Relaxed structures: KCu4Se3

In KCu4Se3, one K atom in 4 was replaced by Cs, Ba or Hf. All runs used one cell of 32 atoms, in which the atoms and the lattice relaxed.

Cs substituting for K in KCu4Se3 (P4/mmm), 1 in 4, relaxed in r2SCAN (VASP):
{"group": "I4/mmm", "cell": {"a": 7.994, "c": 19.955}, "sites": [["Cs", "2b", 0, 0, 0.5], ["Cu", "16n", 0, 0.2447, 0.174], ["Cu", "16n", 0, 0.2559, 0.3317], ["K", "2a", 0, 0, 0], ["K", "4c", 0, 0.5, 0], ["Se", "4d", 0, 0.5, 0.25], ["Se", "4e", 0, 0, 0.2546], ["Se", "16m", 0.2455, 0.2455, 0.1031]]}

Cs substituting for K in KCu4Se3 (P4/mmm), 1 in 4, relaxed in PBEsol (GPAW):
{"group": "I4/mmm", "cell": {"a": 7.914, "c": 19.709}, "sites": [["Cs", "2b", 0, 0, 0.5], ["Cu", "16n", 0, 0.2456, 0.1731], ["Cu", "16n", 0, 0.2549, 0.332], ["K", "2a", 0, 0, 0], ["K", "4c", 0, 0.5, 0], ["Se", "4d", 0, 0.5, 0.25], ["Se", "4e", 0, 0, 0.2544], ["Se", "16m", 0.2458, 0.2458, 0.101]]}

Ba substituting for K in KCu4Se3 (P4/mmm), 1 in 4, relaxed in r2SCAN (VASP):
{"group": "I4/mmm", "cell": {"a": 7.978, "c": 19.491}, "sites": [["Ba", "2b", 0, 0, 0.5], ["Cu", "16n", 0, 0.2473, 0.3302], ["Cu", "16n", 0, 0.254, 0.1691], ["K", "2a", 0, 0, 0], ["K", "4c", 0, 0.5, 0], ["Se", "4d", 0, 0.5, 0.25], ["Se", "4e", 0, 0, 0.2478], ["Se", "16m", 0.2491, 0.2491, 0.4017]]}

Ba substituting for K in KCu4Se3 (P4/mmm), 1 in 4, relaxed in PBEsol (GPAW):
{"group": "I4/mmm", "cell": {"a": 7.906, "c": 19.257}, "sites": [["Ba", "2b", 0, 0, 0.5], ["Cu", "16n", 0, 0.2477, 0.3309], ["Cu", "16n", 0, 0.2531, 0.1687], ["K", "2a", 0, 0, 0], ["K", "4c", 0, 0.5, 0], ["Se", "4d", 0, 0.5, 0.25], ["Se", "4e", 0, 0, 0.2481], ["Se", "16m", 0.2494, 0.2494, 0.4034]]}

Hf substituting for K in KCu4Se3 (P4/mmm), 1 in 4, relaxed in r2SCAN (VASP) (doubtful: two programs disagree under PBEsol):
{"group": "I4/mmm", "cell": {"a": 7.76, "c": 19.286}, "sites": [["Cu", "16n", 0, 0.2401, 0.3222], ["Cu", "16n", 0, 0.2685, 0.155], ["Hf", "2b", 0, 0, 0.5], ["K", "2a", 0, 0, 0], ["K", "4c", 0, 0.5, 0], ["Se", "4d", 0, 0.5, 0.25], ["Se", "4e", 0, 0, 0.2294], ["Se", "16m", 0.227, 0.227, 0.4105]]}

Hf substituting for K in KCu4Se3 (P4/mmm), 1 in 4, relaxed in PBEsol (GPAW) (doubtful: two programs disagree under PBEsol):
{"group": "I4/mmm", "cell": {"a": 7.683, "c": 19.155}, "sites": [["Cu", "16n", 0, 0.241, 0.3232], ["Cu", "16n", 0, 0.2672, 0.1547], ["Hf", "2b", 0, 0, 0.5], ["K", "2a", 0, 0, 0], ["K", "4c", 0, 0.5, 0], ["Se", "4d", 0, 0.5, 0.25], ["Se", "4e", 0, 0, 0.2298], ["Se", "16m", 0.2272, 0.2272, 0.412]]}
